Relaxed structures: SnGe8Si3

One point defect at a time was put into SnGe8Si3: Si vacancy (site 3 of 3); Ge vacancy (site 5 of 8); Si-on-Ge antisite (site 8 of 8). The perfect cell has 24 atoms. Its lattice was held, and the atoms relaxed.

SnGe8Si3 (Pm), relaxed in r2SCAN:
{"group": "Pm", "cell": {"a": 6.969, "b": 4.019, "c": 9.844, "beta": 90.08}, "sites": [["Ge", "1a", 0.3374, 0, 0.4279], ["Ge", "1a", 0.6628, 0, 0.0794], ["Ge", "1a", 0.666, 0, 0.3319], ["Ge", "1a", 0.9858, 0, 0.9884], ["Ge", "1a", 0.9976, 0, 0.7395], ["Ge", "1b", 0.1673, 0.5, 0.349], ["Ge", "1b", 0.5033, 0.5, 0.7507], ["Ge", "1b", 0.8297, 0.5, 0.4192], ["Si", "1a", 0.3366, 0, 0.6724], ["Si", "1b", 0.5131, 0.5, 0.9953], ["Si", "1b", 0.8304, 0.5, 0.6628], ["Sn", "1b", 0.1699, 0.5, 0.0836]]}

SnGe8Si3 (Pm), relaxed in PBEsol:
{"group": "Pm", "cell": {"a": 6.958, "b": 4.02, "c": 9.833, "beta": 90.07}, "sites": [["Ge", "1a", 0.3379, 0, 0.4281], ["Ge", "1a", 0.6625, 0, 0.0793], ["Ge", "1a", 0.6661, 0, 0.3316], ["Ge", "1a", 0.9858, 0, 0.988], ["Ge", "1a", 0.9978, 0, 0.7387], ["Ge", "1b", 0.1674, 0.5, 0.3496], ["Ge", "1b", 0.5032, 0.5, 0.7507], ["Ge", "1b", 0.8294, 0.5, 0.4192], ["Si", "1a", 0.3369, 0, 0.6726], ["Si", "1b", 0.5129, 0.5, 0.9954], ["Si", "1b", 0.8302, 0.5, 0.6627], ["Sn", "1b", 0.17, 0.5, 0.0841]]}

A neutral Si vacancy (site 3 of 3) in SnGe8Si3 (Pm), 24-atom cell, relaxed in r2SCAN:
23
Lattice="0 -8.0387 0 6.9693 -4.0194 -0.005 -0.0071 4.0194 9.8442" pbc="T T T"
Si 3.398 -6.037 0.11
Ge 0.115 -4.019 0.064
Si 3.398 -2.002 0.11
Ge 0.092 0 0.136
Ge 3.412 -5.953 2.522
Ge 0.211 -4.019 2.519
Ge 3.412 -2.086 2.522
Ge 0.003 0 2.58
Si 4.631 -4.019 3.309
Si 1.176 -6.051 3.39
Si 1.176 -1.987 3.39
Ge 4.58 -8.039 5.188
Ge 4.631 -4.019 5.704
Ge 1.154 -6.041 5.783
Ge 1.154 -1.998 5.783
Ge 5.736 -6.118 6.347
Ge 5.736 -1.92 6.347
Ge 2.413 0 6.503
Ge 2.316 -4.019 6.597
Sn 5.761 -6.052 8.992
Sn 5.761 -1.987 8.992
Ge 2.389 0 9.027
Ge 2.341 -4.019 9.095

A neutral Si vacancy (site 3 of 3) in SnGe8Si3 (Pm), 24-atom cell, relaxed in PBEsol:
23
Lattice="0 -8.0392 0 6.9575 -4.0196 -0.0045 -0.0063 4.0196 9.8327" pbc="T T T"
Ge 0.093 -4.02 0.116
Si 3.401 -6.057 0.152
Si 3.401 -1.982 0.152
Ge 0.095 0 0.154
Ge 6.942 -8.039 2.612
Ge 3.488 -6.07 2.588
Ge 3.488 -1.97 2.588
Ge 0.015 0 2.615
Si 4.615 -4.02 3.278
Si 1.187 -6.023 3.355
Si 1.187 -2.016 3.355
Ge 4.57 -8.039 5.032
Ge 4.629 -4.02 5.675
Ge 1.168 -6.047 5.755
Ge 1.168 -1.992 5.755
Ge 5.73 -6.133 6.291
Ge 5.73 -1.906 6.291
Ge 2.434 0 6.502
Ge 2.319 -4.02 6.579
Sn 5.732 -6.057 8.947
Sn 5.732 -1.983 8.947
Ge 2.339 -4.02 9.076
Ge 2.39 0 9.074

A neutral Si-on-Ge antisite (site 8 of 8) in SnGe8Si3 (Pm), 24-atom cell, relaxed in r2SCAN:
24
Lattice="0 -8.0387 0 6.9693 -4.0194 -0.005 -0.0071 4.0194 9.8442" pbc="T T T"
Si 3.393 -2.01 0.045
Ge 0.098 -8.042 0.111
Si 3.394 -6.029 0.082
Ge 0.098 -4.017 0.111
Si 3.461 -6.029 2.453
Ge 3.459 -2.01 2.452
Ge 0.016 -4.018 2.563
Ge 0.016 -0.001 2.563
Si 4.609 -8.016 3.21
Si 4.609 -4.042 3.21
Si 1.207 -6.029 3.31
Si 1.18 -2.01 3.318
Ge 4.611 -8.034 5.621
Ge 4.611 -4.024 5.621
Ge 1.187 -6.029 5.717
Ge 1.183 -2.01 5.716
Ge 5.799 -6.029 6.406
Ge 5.795 -2.01 6.393
Ge 2.325 -4.017 6.581
Ge 2.325 -0.003 6.581
Sn 5.778 -6.029 9.018
Sn 5.771 -2.01 9.014
Ge 2.346 -4.015 9.069
Ge 2.346 -0.004 9.069

A neutral Si-on-Ge antisite (site 8 of 8) in SnGe8Si3 (Pm), 24-atom cell, relaxed in PBEsol:
24
Lattice="0 -8.0392 0 6.9575 -4.0196 -0.0045 -0.0063 4.0196 9.8327" pbc="T T T"
Si 3.387 -2.01 0.044
Ge 0.098 -8.043 0.116
Si 3.389 -6.029 0.087
Ge 0.098 -4.016 0.116
Ge 3.452 -2.01 2.448
Si 3.457 -6.029 2.452
Ge 0.015 -4.019 2.567
Ge 0.015 0 2.567
Si 4.598 -8.016 3.203
Si 4.598 -4.043 3.203
Si 1.21 -6.029 3.307
Si 1.178 -2.01 3.314
Ge 4.601 -8.034 5.612
Ge 4.601 -4.025 5.612
Ge 1.19 -6.029 5.712
Ge 1.183 -2.01 5.709
Ge 5.789 -6.029 6.392
Ge 5.787 -2.01 6.38
Ge 2.322 -4.016 6.576
Ge 2.322 -0.004 6.576
Sn 5.767 -6.029 9.003
Sn 5.759 -2.01 8.999
Ge 2.345 -4.014 9.06
Ge 2.345 -0.005 9.06
